Computed properties of Ta2MoB4 (Immm)

Ta2MoB4 was modelled from Ta2VB4 (Immm) by replacing V by Mo.

r2SCAN: meta-GGA DFT (our DFT code), gave the structure
PBEsol: plane-wave DFT (our DFT code), relaxed for itself
RPA@r2SCAN: random-phase approximation (VASP), at the r2SCAN geometry

Computing times, on virtual CPUs of a shared AMD EPYC server
Method | k-points | One run
r2SCAN (our DFT code) | 12×12×12 | 82 s on 1 CPU
PBEsol (our DFT code) | 12×12×12 | 48 s on 1 CPU
r2SCAN+SOC (our DFT code) | 12×12×12 | 80 s on 2 CPUs
HSE06 (our DFT code) | 10×10×10 | 42 s on 8 CPUs
HISS (our DFT code) | 10×10×10 | 49 s on 8 CPUs
RPA@r2SCAN (VASP) | n/a | not given
One run is the wall time to compute the 7-atom cell from scratch, at fixed geometry with those k-points, plus any analysis of its bands, orbitals and charges, which differs between methods. The RPA's time for a cell covers about twenty starts of its program, on the primitive cell and several k-meshes, which count as one run.

The RPA's numerical error is about 5 meV per atom in a crystal with a clear gap and 15 in one without, or at times three times that, so it doesn't resolve smaller differences. The density of states is a broadened average over interpolated bands, and can be 20% or more from the value at the Fermi level itself.

The crystal is orthorhombic (Immm). Its primitive cell in POSCAR format:
Ta2MoB4
1.0
-3.1123 0 0
0 3.2715 0
1.5561 -1.6357 -6.9565
B Mo Ta
4 1 2
Direct
0.6334 0.6334 0.2667
0.3666 0.3666 0.7333
0.0633 0.5633 0.1267
0.9367 0.4367 0.8733
0.5 0 0
0.8156 0.8156 0.6313
0.1844 0.1844 0.3687

Property | Method and value
Formation energy (eV/atom) | r2SCAN gives −0.638, PBEsol gives −0.664, RPA@r2SCAN gives −0.626
Volume per atom (Å³) | r2SCAN gives 10.12, PBEsol gives 10.00
Bulk modulus (GPa) | PBEsol gives 311
Density of states at E_F (states/eV per atom) | r2SCAN gives 0.33, PBEsol gives 0.34
Shear modulus (GPa) | PBEsol gives 209
Debye temperature from elasticity (K) | PBEsol gives 642

It has no band gap in r2SCAN, and the states at the Fermi level are mainly Ta d and Mo d. It has none in HSE06 or HISS either. The machine-learned potential SevenNet-l3i5 disagrees on the shear modulus, giving 105 GPa.

At 0 K, PBEsol finds an imaginary vibration in a supercell of 448 atoms, which may only come from too few k-points.